Relaxed structures: Li4Cl3Br

Films of Li4Cl3Br with (11-20) faces were cut to different thicknesses. Each has the bulk's composition, and bare surfaces. Indices refer to the conventional cell of the ordered crystal (R-3m). On the cubic axes of the simpler crystal in which Cl and Br aren't told apart, (11-20) is of the type {110}. The in-plane lattice was held at the bulk's, and all atoms relaxed.

The (11-20) surface of Li4Cl3Br (R-3m), 3.7 Å film, relaxed in PBE (VASP):
16
Lattice="12.2794 0 0 -1.1192 6.3227 0 0 0 14.8536" pbc="T T F"
Br -0.56 3.161 6.219
Cl 6.14 0 6.493
Cl 2.807 1.567 6.5
Cl 8.353 4.756 6.5
Li 10.552 0.675 7.02
Li 7.234 2.343 7.001
Li 3.926 3.98 7.001
Li 0.608 5.648 7.02
Li 1.167 2.486 7.833
Li 9.993 3.836 7.833
Li 4.486 0.819 7.853
Li 6.674 5.504 7.853
Cl 8.913 1.595 8.354
Cl 5.58 3.161 8.36
Cl 2.248 4.728 8.354
Br 0 0 8.635

The (11-20) surface of Li4Cl3Br (R-3m), 5.6 Å film, relaxed in PBE (VASP):
24
Lattice="12.2794 0 0 -1.1192 6.3227 0 0 0 16.7071" pbc="T T F"
Br -0.56 3.161 6.352
Cl 6.14 0 6.556
Cl 2.878 1.647 6.555
Cl 8.283 4.676 6.555
Li 10.434 0.581 6.702
Li 0.726 5.742 6.702
Li 7.23 2.342 6.786
Li 3.93 3.98 6.786
Br 0 0 8.354
Li 4.511 0.816 8.354
Cl 8.9 1.538 8.354
Li 1.139 2.454 8.354
Cl 5.58 3.161 8.354
Li 10.022 3.868 8.354
Cl 2.261 4.785 8.354
Li 6.649 5.506 8.354
Li 7.23 2.342 9.921
Li 3.93 3.98 9.921
Li 10.434 0.581 10.005
Li 0.726 5.742 10.005
Cl 6.14 0 10.151
Cl 2.878 1.647 10.152
Cl 8.283 4.676 10.152
Br -0.56 3.161 10.355

The (11-20) surface of Li4Cl3Br (R-3m), 7.4 Å film, relaxed in PBE (VASP):
32
Lattice="12.2794 0 0 -1.1192 6.3227 0 0 0 18.5607" pbc="T T F"
Br -0.56 3.161 6.147
Cl 6.14 0 6.502
Cl 2.874 1.604 6.494
Cl 8.286 4.719 6.494
Li 10.459 0.651 6.788
Li 0.701 5.672 6.788
Li 7.205 2.343 6.889
Li 3.955 3.98 6.889
Li 1.14 2.455 7.902
Li 10.02 3.868 7.902
Li 4.492 0.78 8.055
Li 6.668 5.543 8.055
Cl 8.898 1.581 8.283
Cl 2.262 4.742 8.283
Br 0 0 8.361
Cl 5.58 3.161 8.372
Cl 6.14 0 10.189
Br -0.56 3.161 10.2
Cl 2.821 1.58 10.278
Cl 8.339 4.742 10.278
Li 7.227 2.382 10.506
Li 3.933 3.941 10.506
Li 10.579 0.707 10.658
Li 0.581 5.616 10.658
Li 4.515 0.819 11.671
Li 6.645 5.504 11.671
Li 1.26 2.511 11.773
Li 9.9 3.812 11.773
Cl 8.845 1.557 12.067
Cl 5.58 3.161 12.058
Cl 2.315 4.765 12.067
Br 0 0 12.414

The (11-20) surface of Li4Cl3Br (R-3m), 9.3 Å film, relaxed in PBE (VASP):
40
Lattice="12.2794 0 0 -1.1192 6.3227 0 0 0 20.4143" pbc="T T F"
Br -0.56 3.161 6.21
Cl 2.896 1.628 6.542
Cl 8.265 4.695 6.542
Cl 6.14 0 6.588
Li 10.42 0.611 6.726
Li 0.74 5.712 6.726
Li 7.184 2.3 6.876
Li 3.976 4.023 6.876
Li 1.14 2.439 8.05
Li 10.021 3.883 8.05
Br 0 0 8.289
Li 4.486 0.814 8.272
Cl 8.903 1.575 8.333
Cl 2.258 4.748 8.333
Li 6.675 5.509 8.272
Cl 5.58 3.161 8.393
Cl 6.14 0 10.207
Li 10.485 0.723 10.207
Cl 2.878 1.565 10.207
Li 7.267 2.409 10.207
Br -0.56 3.161 10.207
Li 3.893 3.913 10.207
Cl 8.282 4.757 10.207
Li 0.675 5.599 10.207
Cl 5.58 3.161 12.021
Br 0 0 12.126
Li 4.486 0.814 12.142
Cl 8.903 1.575 12.081
Cl 2.258 4.748 12.081
Li 6.675 5.509 12.142
Li 1.14 2.439 12.365
Li 10.021 3.883 12.365
Li 7.184 2.3 13.538
Li 3.976 4.023 13.538
Li 10.42 0.611 13.688
Li 0.74 5.712 13.688
Cl 6.14 0 13.826
Cl 2.896 1.628 13.873
Cl 8.265 4.695 13.873
Br -0.56 3.161 14.204
